Relaxed structures: VS2

Biaxial strain was applied to a sheet of VS2 in its plane. Positive strain is tensile. Only the atoms relaxed in the strained cells.

A sheet of VS2, +1% biaxial strain in its plane, spin-polarized, relaxed in PBE (GPAW):
3
Lattice="3.2172 0 0 -1.6086 2.7862 0 0 0 16.0064" pbc="T T F"
S 0 1.857 6.515
V 0 0 8.003
S 0 1.857 9.491

A sheet of VS2, +2% biaxial strain in its plane, spin-polarized, relaxed in PBE (GPAW):
3
Lattice="3.2491 0 0 -1.6245 2.8138 0 0 0 16.0064" pbc="T T F"
S 0 1.876 6.523
V 0 0 8.003
S 0 1.876 9.484

A sheet of VS2, +3% biaxial strain in its plane, spin-polarized, relaxed in PBE (GPAW):
3
Lattice="3.2809 0 0 -1.6405 2.8413 0 0 0 16.0064" pbc="T T F"
S 0 1.894 6.53
V 0 0 8.003
S 0 1.894 9.476
